Relaxed structures: In7GaPAs7

In In7GaPAs7, one As atom in 14 (site 5 of 7) was replaced by Sn, Sb or Te. All runs used one cell of 32 atoms, in which the atoms and the lattice relaxed.

In7GaPAs7 (P1), relaxed in r2SCAN+D3(BJ)-ATM:
32
Lattice="-1.8725 -4.234 7.1044 1.8724 -4.2336 -7.1042 12.5328 2.117 7.0965" pbc="T T T"
In 4.595 -4.234 -3.839
Ga 0.633 -4.233 -2.375
As 3.021 -4.234 -1.739
In 7.393 -4.233 -0.586
In 3.643 -6.351 -0.323
In 3.643 -2.117 -0.323
As 6.189 -2.116 0.362
In 10.402 -2.117 1.544
As 2.197 -6.351 1.842
As 2.197 -2.117 1.842
As 12.936 -2.116 2.26
In 6.468 -6.35 2.969
In 6.469 -2.117 2.969
In 2.722 -4.234 3.265
P 8.945 -2.117 3.635
As 5.27 -4.233 3.923
As 5.27 0 3.923
Ga -1.239 -4.234 4.73
In 9.523 -4.234 4.969
In 9.523 0 4.969
As 1.149 -4.234 5.365
As 12.103 -4.233 5.601
As 12.103 0 5.601
In 5.521 -4.234 6.519
As 8.065 -4.234 7.172
As 8.065 0 7.172
As 4.316 -2.117 7.467
In 12.193 -4.233 8.272
In 12.193 0 8.272
In 8.53 -2.117 8.648
As 11.064 -2.117 9.364
P 7.072 -2.117 10.739

In7GaPAs7 (started in P1), relaxed in HSE06:
{"group": "Cm", "cell": {"a": 28.906, "b": 4.253, "c": 7.378, "beta": 104.78}, "sites": [["As", "2a", 0.0287, 0.5, 0.8475], ["As", "2a", 0.0303, 0, 0.3788], ["As", "2a", 0.1545, 0.5, 0.3194], ["As", "2a", 0.281, 0.5, 0.1148], ["As", "2a", 0.2818, 0, 0.6153], ["As", "2a", 0.4068, 0, 0.0734], ["As", "2a", 0.4107, 0.5, 0.5771], ["Ga", "2a", 0.4998, 0.5, 0.6652], ["In", "2a", 0.001, 0.5, 0.1676], ["In", "2a", 0.1242, 0.5, 0.9484], ["In", "2a", 0.1249, 0, 0.4675], ["In", "2a", 0.2482, 0, 0.915], ["In", "2a", 0.2489, 0.5, 0.4158], ["In", "2a", 0.3756, 0.5, 0.2107], ["In", "2a", 0.3765, 0, 0.708], ["P", "2a", 0.1561, 0, 0.8245]]}

In7GaPAs7 (P1), relaxed in r2SCANh+SOC:
32
Lattice="-1.8731 -4.2373 7.1091 1.8731 -4.2364 -7.1086 12.548 2.1181 7.1038" pbc="T T T"
In 4.601 -4.237 -3.841
Ga 0.634 -4.237 -2.377
As 3.027 -4.237 -1.739
In 7.399 -4.236 -0.585
In 3.646 -6.355 -0.321
In 3.646 -2.119 -0.322
As 6.195 -2.118 0.364
In 10.415 -2.119 1.545
As 2.201 -6.356 1.846
As 2.201 -2.119 1.845
As 12.951 -2.118 2.261
In 6.477 -6.355 2.972
In 6.477 -2.118 2.972
In 2.728 -4.237 3.268
P 8.956 -2.119 3.638
As 5.278 -4.236 3.927
As 5.278 0 3.927
Ga -1.239 -4.237 4.732
In 9.532 -4.237 4.975
In 9.532 0 4.975
As 1.154 -4.238 5.37
As 12.115 -4.237 5.61
As 12.115 0 5.609
In 5.526 -4.237 6.524
As 8.073 -4.238 7.179
As 8.073 -0.001 7.179
As 4.322 -2.118 7.473
In 12.211 -4.237 8.281
In 12.211 0 8.281
In 8.542 -2.119 8.654
As 11.078 -2.118 9.37
P 7.083 -2.119 10.747

Sn substituting for As (site 5 of 7) in In7GaPAs7 (P1), 1 in 14, relaxed in r2SCAN:
32
Lattice="-1.8732 -4.2552 7.1052 1.8795 -4.3058 -7.1339 12.7064 2.1549 7.1583" pbc="T T T"
In 4.673 -4.31 -3.851
Ga 0.694 -4.187 -2.366
As 3.082 -4.245 -1.75
In 7.506 -4.298 -0.575
In 3.66 -6.426 -0.356
In 3.731 -2.145 -0.298
As 6.282 -2.163 0.365
In -0.296 -6.409 1.245
In 10.523 -2.129 1.569
As 2.253 -6.403 1.872
As 2.228 -2.134 1.854
As 13.093 -2.154 2.306
In 6.537 -6.439 2.94
In 6.561 -2.116 2.976
In 2.836 -4.261 3.274
P 9.029 -2.111 3.65
As 5.389 -4.275 3.926
As 5.341 -0.005 3.949
Ga -1.17 -4.334 4.731
In 9.556 -4.28 4.959
In 9.641 0.014 4.992
As 1.226 -4.293 5.362
Sn 12.238 -4.284 5.591
As 12.264 0.021 5.641
In 5.581 -4.256 6.548
As 8.13 -4.253 7.207
As 8.195 0.021 7.229
As 4.351 -2.115 7.458
In 12.375 0.011 8.335
In 8.655 -2.132 8.695
As 11.224 -2.131 9.421
P 7.13 -2.126 10.755

Sn substituting for As (site 5 of 7) in In7GaPAs7 (P1), 1 in 14, relaxed in PBEsol:
32
Lattice="-1.8644 -4.2534 7.0757 1.8685 -4.2852 -7.0937 12.6693 2.1437 7.1283" pbc="T T T"
In 4.659 -4.296 -3.825
Ga 0.689 -4.171 -2.351
As 3.069 -4.231 -1.734
In 7.485 -4.285 -0.562
In 3.643 -6.406 -0.345
In 3.726 -2.141 -0.287
As 6.268 -2.153 0.367
In -0.301 -6.396 1.251
In 10.486 -2.123 1.571
As 2.216 -2.133 1.849
As 2.237 -6.392 1.877
As 13.046 -2.146 2.301
In 6.516 -6.425 2.935
In 6.546 -2.11 2.967
In 2.834 -4.25 3.263
P 9.002 -2.11 3.645
As 5.377 -4.263 3.912
As 5.328 -0.006 3.931
Ga -1.158 -4.342 4.723
In 9.525 -4.272 4.941
In 9.61 0.011 4.969
As 1.228 -4.295 5.346
Sn 12.202 -4.273 5.569
As 12.219 0.016 5.619
In 5.567 -4.249 6.527
As 8.109 -4.25 7.183
As 8.174 0.012 7.2
As 4.337 -2.114 7.423
In 12.334 0.007 8.299
In 8.626 -2.134 8.663
As 11.184 -2.125 9.386
P 7.109 -2.132 10.714

Sn substituting for As (site 5 of 7) in In7GaPAs7 (P1), 1 in 14, relaxed in r2SCAN+D3(BJ)-ATM:
32
Lattice="-1.8647 -4.2342 7.0723 1.8721 -4.2918 -7.105 12.6587 2.1478 7.1299" pbc="T T T"
In 4.655 -4.295 -3.836
Ga 0.691 -4.169 -2.355
As 3.069 -4.227 -1.744
In 7.482 -4.283 -0.573
In 3.645 -6.401 -0.358
In 3.719 -2.137 -0.296
As 6.26 -2.156 0.362
In -0.294 -6.383 1.234
In 10.485 -2.12 1.564
As 2.218 -2.124 1.845
As 2.244 -6.375 1.862
As 13.043 -2.149 2.298
In 6.512 -6.413 2.923
In 6.537 -2.106 2.963
In 2.828 -4.241 3.259
P 8.995 -2.1 3.636
As 5.371 -4.258 3.907
As 5.32 -0.005 3.933
Ga -1.163 -4.313 4.708
In 9.52 -4.262 4.936
In 9.607 0.015 4.971
As 1.223 -4.273 5.337
Sn 12.192 -4.267 5.564
As 12.218 0.023 5.618
In 5.562 -4.236 6.52
As 8.101 -4.231 7.175
As 8.167 0.025 7.199
As 4.333 -2.104 7.423
In 12.326 0.013 8.299
In 8.626 -2.12 8.659
As 11.183 -2.121 9.381
P 7.103 -2.113 10.709

Sn substituting for As (site 5 of 7) in In7GaPAs7 (P1), 1 in 14, relaxed in HSE06:
32
Lattice="-1.8853 -4.2743 7.1492 1.884 -4.2631 -7.1429 12.6957 2.131 7.158" pbc="T T T"
In 4.682 -4.275 -3.852
Ga 0.699 -4.184 -2.39
As 3.092 -4.234 -1.753
In 7.494 -4.276 -0.567
In 3.65 -6.398 -0.328
In 3.726 -2.14 -0.29
As 6.276 -2.142 0.378
In -0.305 -6.403 1.266
In 10.515 -2.119 1.572
As 2.246 -6.403 1.898
As 2.226 -2.14 1.863
As 13.086 -2.128 2.296
In 6.526 -6.423 2.972
In 6.556 -2.116 2.989
In 2.827 -4.261 3.295
P 9.025 -2.118 3.654
As 5.378 -4.263 3.96
As 5.343 -0.006 3.964
Ga -1.165 -4.362 4.765
In 9.533 -4.276 4.984
In 9.62 0.003 4.996
As 1.23 -4.31 5.395
Sn 12.215 -4.274 5.621
As 12.242 0.001 5.656
In 5.562 -4.264 6.584
As 8.113 -4.271 7.236
As 8.18 -0.007 7.24
As 4.338 -2.127 7.5
In 12.361 -0.004 8.35
In 8.631 -2.152 8.723
As 11.201 -2.139 9.449
P 7.117 -2.161 10.79

Sb substituting for As (site 5 of 7) in In7GaPAs7 (P1), 1 in 14, relaxed in r2SCAN:
32
Lattice="-1.8898 -4.2732 7.1622 1.8896 -4.273 -7.1621 12.6341 2.1368 7.1505" pbc="T T T"
In 4.654 -4.277 -3.87
Ga 0.678 -4.192 -2.424
As 3.068 -4.255 -1.764
In 7.463 -4.279 -0.587
In 3.642 -6.407 -0.343
In 3.69 -2.141 -0.322
As 6.245 -2.146 0.361
In -0.32 -6.408 1.292
In 10.488 -2.133 1.553
As 2.246 -6.408 1.879
As 2.232 -2.139 1.86
As 13.046 -2.137 2.273
In 6.498 -6.422 2.969
In 6.514 -2.123 2.98
In 2.785 -4.27 3.293
P 8.997 -2.119 3.645
As 5.342 -4.269 3.958
As 5.317 -0.003 3.962
Ga -1.2 -4.354 4.741
In 9.456 -4.276 4.979
In 9.596 0.003 5.001
As 1.193 -4.292 5.4
As 12.204 0.003 5.643
Sb 12.178 -4.275 5.65
In 5.53 -4.267 6.58
As 8.082 -4.271 7.246
As 8.141 -0.002 7.234
As 4.321 -2.126 7.51
In 12.313 0 8.345
In 8.601 -2.14 8.719
As 11.158 -2.134 9.438
P 7.095 -2.155 10.801

Sb substituting for As (site 5 of 7) in In7GaPAs7 (P1), 1 in 14, relaxed in PBEsol:
32
Lattice="-1.8834 -4.258 7.1392 1.8833 -4.2585 -7.1395 12.5936 2.1295 7.1285" pbc="T T T"
In 4.64 -4.264 -3.857
Ga 0.675 -4.173 -2.416
As 3.059 -4.239 -1.757
In 7.444 -4.265 -0.584
In 3.629 -6.385 -0.341
In 3.684 -2.134 -0.317
As 6.229 -2.139 0.361
In -0.324 -6.385 1.285
In 10.45 -2.126 1.551
As 2.234 -6.386 1.873
As 2.222 -2.132 1.854
As 13 -2.131 2.264
In 6.48 -6.4 2.959
In 6.498 -2.114 2.971
In 2.78 -4.255 3.284
P 8.969 -2.112 3.636
As 5.328 -4.254 3.946
As 5.3 -0.002 3.95
Ga -1.195 -4.341 4.726
In 9.426 -4.262 4.961
In 9.564 0.003 4.983
As 1.192 -4.279 5.383
Sb 12.14 -4.26 5.63
As 12.16 0.004 5.627
In 5.515 -4.25 6.56
As 8.059 -4.256 7.222
As 8.118 -0.002 7.211
As 4.305 -2.117 7.486
In 12.269 0 8.315
In 8.57 -2.133 8.695
As 11.118 -2.125 9.408
P 7.071 -2.147 10.768

Sb substituting for As (site 5 of 7) in In7GaPAs7 (P1), 1 in 14, relaxed in r2SCAN+D3(BJ)-ATM:
32
Lattice="-1.8823 -4.256 7.1338 1.8821 -4.2559 -7.1337 12.5862 2.1282 7.1228" pbc="T T T"
In 4.635 -4.26 -3.854
Ga 0.675 -4.175 -2.413
As 3.055 -4.237 -1.757
In 7.438 -4.262 -0.584
In 3.628 -6.381 -0.342
In 3.678 -2.132 -0.32
As 6.222 -2.138 0.36
In -0.319 -6.382 1.287
In 10.449 -2.124 1.548
As 2.237 -6.382 1.871
As 2.222 -2.131 1.852
As 12.996 -2.129 2.265
In 6.473 -6.397 2.957
In 6.49 -2.114 2.968
In 2.775 -4.253 3.281
P 8.963 -2.11 3.631
As 5.323 -4.252 3.943
As 5.296 -0.003 3.947
Ga -1.195 -4.337 4.723
In 9.419 -4.259 4.959
In 9.561 0.003 4.982
As 1.188 -4.275 5.378
Sb 12.131 -4.258 5.628
As 12.157 0.003 5.621
In 5.51 -4.249 6.555
As 8.052 -4.254 7.218
As 8.113 -0.002 7.206
As 4.304 -2.117 7.48
In 12.265 0 8.31
In 8.569 -2.132 8.686
As 11.115 -2.125 9.402
P 7.068 -2.147 10.758

Sb substituting for As (site 5 of 7) in In7GaPAs7 (P1), 1 in 14, relaxed in HSE06:
32
Lattice="-1.89 -4.2749 7.164 1.89 -4.2745 -7.1637 12.6275 2.1371 7.1499" pbc="T T T"
In 4.654 -4.278 -3.873
Ga 0.678 -4.194 -2.424
As 3.075 -4.256 -1.762
In 7.456 -4.281 -0.59
In 3.641 -6.409 -0.341
In 3.69 -2.141 -0.32
As 6.245 -2.146 0.362
In -0.323 -6.412 1.29
In 10.48 -2.134 1.551
As 2.243 -6.41 1.88
As 2.231 -2.139 1.861
As 13.039 -2.139 2.266
In 6.498 -6.424 2.97
In 6.513 -2.125 2.981
In 2.783 -4.272 3.292
P 8.996 -2.121 3.645
As 5.341 -4.272 3.957
As 5.318 -0.003 3.961
Ga -1.202 -4.356 4.742
In 9.451 -4.277 4.978
In 9.585 0.003 5
As 1.198 -4.293 5.403
As 12.192 0.002 5.646
Sb 12.171 -4.277 5.651
In 5.526 -4.269 6.579
As 8.078 -4.273 7.246
As 8.132 -0.002 7.235
As 4.321 -2.128 7.513
In 12.305 -0.001 8.344
In 8.592 -2.141 8.718
As 11.151 -2.136 9.433
P 7.094 -2.154 10.803

Sb substituting for As (site 5 of 7) in In7GaPAs7 (P1), 1 in 14, relaxed in r2SCANh+SOC:
32
Lattice="-1.8836 -4.2592 7.1382 1.8836 -4.2586 -7.1378 12.6017 2.1291 7.1286" pbc="T T T"
In 4.642 -4.263 -3.856
Ga 0.676 -4.178 -2.415
As 3.062 -4.241 -1.756
In 7.443 -4.264 -0.584
In 3.634 -6.385 -0.34
In 3.681 -2.133 -0.319
As 6.229 -2.139 0.361
In -0.318 -6.387 1.287
In 10.461 -2.126 1.549
As 2.24 -6.387 1.874
As 2.226 -2.132 1.855
As 13.012 -2.131 2.265
In 6.482 -6.401 2.961
In 6.498 -2.116 2.971
In 2.778 -4.256 3.283
P 8.975 -2.113 3.634
As 5.328 -4.255 3.945
As 5.304 -0.003 3.949
Ga -1.196 -4.34 4.725
In 9.431 -4.262 4.965
In 9.57 0.002 4.987
As 1.192 -4.278 5.383
Sb 12.145 -4.261 5.634
As 12.17 0.002 5.628
In 5.517 -4.253 6.559
As 8.061 -4.258 7.223
As 8.118 -0.003 7.212
As 4.311 -2.12 7.486
In 12.282 -0.001 8.318
In 8.58 -2.133 8.691
As 11.13 -2.128 9.406
P 7.079 -2.148 10.766

Te substituting for As (site 5 of 7) in In7GaPAs7 (P1), 1 in 14, relaxed in r2SCAN (doubtful):
32
Lattice="-1.9046 -4.3296 7.174 1.9046 -4.329 -7.1737 12.5608 2.1644 7.1167" pbc="T T T"
In 4.658 -4.331 -3.898
Ga 0.697 -4.148 -2.439
As 3.073 -4.298 -1.78
In 7.416 -4.339 -0.621
In 3.61 -6.492 -0.387
In 3.676 -2.168 -0.333
As 6.239 -2.173 0.328
In -0.305 -2.166 1.215
In -0.328 -6.494 1.413
In 10.418 -2.173 1.516
As 2.248 -6.494 1.866
As 2.245 -2.168 1.87
As 12.981 -2.186 2.23
In 6.459 -6.505 2.938
In 6.47 -2.154 2.954
In 2.769 -4.331 3.28
P 8.968 -2.142 3.63
As 5.334 -4.33 3.933
As 5.313 0 3.931
Ga -1.197 -4.51 4.74
In 9.294 -4.33 4.941
In 9.515 0.004 4.975
As 1.179 -4.362 5.397
Te 12.131 -4.331 5.609
As 12.119 0.002 5.628
In 5.476 -4.321 6.561
As 8.082 -0.002 7.221
As 8.037 -4.326 7.261
As 4.282 -2.157 7.483
In 8.521 -2.154 8.693
As 11.081 -2.145 9.409
P 7.054 -2.185 10.796

Te substituting for As (site 5 of 7) in In7GaPAs7 (P1), 1 in 14, relaxed in PBEsol:
32
Lattice="-1.8985 -4.3075 7.1569 1.8989 -4.3074 -7.1568 12.4967 2.1532 7.0931" pbc="T T T"
In 4.636 -4.31 -3.891
Ga 0.7 -4.125 -2.442
As 3.066 -4.277 -1.776
In 7.378 -4.318 -0.621
In 3.591 -6.459 -0.383
In 3.662 -2.157 -0.329
As 6.213 -2.162 0.33
In -0.308 -2.154 1.208
In -0.337 -6.461 1.404
In 10.358 -2.163 1.506
As 2.233 -6.461 1.861
As 2.234 -2.158 1.864
As 12.91 -2.179 2.216
In 6.426 -6.472 2.931
In 6.438 -2.144 2.947
In 2.757 -4.309 3.271
P 8.924 -2.132 3.616
As 5.31 -4.308 3.926
As 5.285 0 3.924
Ga -1.187 -4.488 4.72
In 9.253 -4.309 4.921
In 9.466 0.004 4.953
As 1.179 -4.339 5.384
Te 12.076 -4.309 5.588
As 12.055 0.002 5.611
In 5.448 -4.299 6.545
As 8 -4.304 7.235
As 8.041 -0.002 7.193
As 4.256 -2.147 7.469
In 8.467 -2.142 8.668
As 11.016 -2.129 9.378
P 7.015 -2.174 10.765

Te substituting for As (site 5 of 7) in In7GaPAs7 (P1), 1 in 14, relaxed in r2SCAN+D3(BJ)-ATM:
32
Lattice="-1.8948 -4.318 7.1317 1.8948 -4.3172 -7.1313 12.5068 2.1586 7.0774" pbc="T T T"
In 4.633 -4.318 -3.874
Ga 0.682 -4.136 -2.414
As 3.053 -4.284 -1.768
In 7.388 -4.327 -0.618
In 3.591 -6.474 -0.392
In 3.66 -2.162 -0.331
As 6.213 -2.167 0.321
In -0.309 -2.16 1.212
In -0.328 -6.476 1.404
In 10.377 -2.167 1.51
As 2.239 -6.476 1.854
As 2.234 -2.162 1.862
As 12.927 -2.177 2.221
In 6.433 -6.487 2.918
In 6.445 -2.148 2.936
In 2.756 -4.319 3.261
P 8.93 -2.136 3.614
As 5.313 -4.318 3.904
As 5.289 0 3.903
Ga -1.201 -4.5 4.722
In 9.261 -4.319 4.914
In 9.475 0.004 4.949
As 1.17 -4.353 5.366
Te 12.082 -4.319 5.573
As 12.063 0.002 5.601
In 5.457 -4.309 6.522
As 8.005 -4.314 7.223
As 8.05 -0.002 7.184
As 4.263 -2.151 7.431
In 8.491 -2.149 8.646
As 11.037 -2.141 9.358
P 7.025 -2.18 10.737

Te substituting for As (site 5 of 7) in In7GaPAs7 (P1), 1 in 14, relaxed in HSE06:
32
Lattice="-1.9038 -4.32 7.1838 1.9033 -4.3182 -7.1828 12.6063 2.1595 7.1397" pbc="T T T"
In 4.67 -4.319 -3.899
Ga 0.704 -4.14 -2.446
As 3.09 -4.292 -1.776
In 7.432 -4.325 -0.612
In 3.634 -6.475 -0.372
In 3.69 -2.16 -0.329
As 6.253 -2.165 0.342
In -0.301 -2.162 1.208
In -0.332 -6.479 1.399
In 10.454 -2.17 1.528
As 2.248 -6.476 1.87
As 2.25 -2.161 1.871
As 13.021 -2.183 2.24
In 6.486 -6.489 2.956
In 6.496 -2.15 2.969
In 2.78 -4.317 3.287
P 8.997 -2.14 3.642
As 5.348 -4.319 3.949
As 5.329 0 3.948
Ga -1.19 -4.499 4.738
In 9.332 -4.322 4.957
In 9.55 0.002 4.997
As 1.195 -4.344 5.409
Te 12.166 -4.321 5.629
As 12.155 0.003 5.653
In 5.499 -4.313 6.578
As 8.103 -0.003 7.237
As 8.064 -4.317 7.274
As 4.307 -2.153 7.511
In 8.555 -2.15 8.714
As 11.12 -2.136 9.426
P 7.085 -2.182 10.818
